Relaxed structures: SnGeSe4

Sheets with different numbers of (100) layers were taken from layered SnGeSe4, stacked as in the bulk. Indices refer to the conventional cell of the ordered crystal (P2/m). On the hexagonal axes of the simpler crystal in which Ge and Sn aren't told apart, (100) is of the type {0001}. Each sheet stands free in vacuum, and its atoms and in-plane lattice relaxed.

A sheet of SnGeSe4 (P2/m), 3 layers, relaxed in PBE+D3(BJ) (Quantum ESPRESSO):
18
Lattice="6.4612 0 0 0 3.717 0 0 0 27.9985" pbc="T T F"
Se 2.06 0 6.475
Se 5.459 1.858 6.516
Ge 0.001 0 8.045
Sn 3.228 1.858 8.053
Se 4.399 0 9.632
Se 0.993 1.858 9.575
Se 2.07 0 12.414
Se 5.464 1.858 12.477
Ge 0.003 0 13.999
Sn 3.234 1.858 13.999
Se 1.004 1.858 15.522
Se 4.398 0 15.584
Se 2.069 0 18.367
Se 5.475 1.858 18.424
Sn 3.24 1.858 19.946
Ge 0.005 0 19.954
Se 4.408 0 21.524
Se 1.009 1.858 21.482
